Relaxed structures: InGa2N3

In InGa2N3, one In atom in 6 was replaced by Ti, Zn or Pb. All runs used one cell of 36 atoms, in which the atoms and the lattice relaxed.

Ti substituting for In in InGa2N3 (P63mc), 1 in 6, relaxed in PBEsol (Quantum ESPRESSO):
{"group": "P31m", "cell": {"a": 5.68, "c": 16.196}, "sites": [["Ga", "1a", 0, 0, 0.4964], ["Ga", "1a", 0, 0, 0.8373], ["Ga", "2b", "1/3", "2/3", 0.4946], ["Ga", "2b", "1/3", "2/3", 0.8392], ["Ga", "3c", 0, 0.6679, 0.3368], ["Ga", "3c", 0, 0.6703, 0.9961], ["In", "2b", "1/3", "2/3", 0.1685], ["In", "3c", 0, 0.6654, 0.6675], ["N", "1a", 0, 0, 0.2891], ["N", "1a", 0, 0, 0.6149], ["N", "1a", 0, 0, 0.9583], ["N", "2b", "1/3", "2/3", 0.3005], ["N", "2b", "1/3", "2/3", 0.6131], ["N", "2b", "1/3", "2/3", 0.9623], ["N", "3c", 0, 0.6654, 0.8024], ["N", "3c", 0, 0.6691, 0.4565], ["N", "3c", 0, 0.6941, 0.118], ["Ti", "1a", 0, 0, 0.1661]]}

Zn substituting for In in InGa2N3 (P63mc), 1 in 6, relaxed in PBEsol (Quantum ESPRESSO):
{"group": "P31m", "cell": {"a": 5.657, "c": 16.176}, "sites": [["Ga", "1a", 0, 0, 0.4946], ["Ga", "1a", 0, 0, 0.8384], ["Ga", "2b", "1/3", "2/3", 0.4936], ["Ga", "2b", "1/3", "2/3", 0.84], ["Ga", "3c", 0, 0.6704, 0.9986], ["Ga", "3c", 0, 0.6716, 0.3356], ["In", "2b", "1/3", "2/3", 0.1676], ["In", "3c", 0, 0.6659, 0.6675], ["N", "1a", 0, 0, 0.2951], ["N", "1a", 0, 0, 0.6141], ["N", "1a", 0, 0, 0.958], ["N", "2b", "1/3", "2/3", 0.3], ["N", "2b", "1/3", "2/3", 0.6132], ["N", "2b", "1/3", "2/3", 0.9605], ["N", "3c", 0, 0.6659, 0.801], ["N", "3c", 0, 0.6675, 0.4568], ["N", "3c", 0, 0.6838, 0.1174], ["Zn", "1a", 0, 0, 0.1694]]}

Pb substituting for In in InGa2N3 (P63mc), 1 in 6, spin-polarized, relaxed in PBEsol (Quantum ESPRESSO):
{"group": "P31m", "cell": {"a": 5.711, "c": 16.352}, "sites": [["Ga", "1a", 0, 0, 0.4963], ["Ga", "1a", 0, 0, 0.8371], ["Ga", "2b", "1/3", "2/3", 0.498], ["Ga", "2b", "1/3", "2/3", 0.8362], ["Ga", "3c", 0, 0.6632, 0.3412], ["Ga", "3c", 0, 0.6649, 0.9924], ["In", "2b", "1/3", "2/3", 0.1687], ["In", "3c", 0, 0.6677, 0.6671], ["N", "1a", 0, 0, 0.3089], ["N", "1a", 0, 0, 0.6142], ["N", "1a", 0, 0, 0.9574], ["N", "2b", "1/3", "2/3", 0.3016], ["N", "2b", "1/3", "2/3", 0.6157], ["N", "2b", "1/3", "2/3", 0.9558], ["N", "3c", 0, 0.6575, 0.1112], ["N", "3c", 0, 0.6647, 0.4603], ["N", "3c", 0, 0.6673, 0.8], ["Pb", "1a", 0, 0, 0.1678]]}
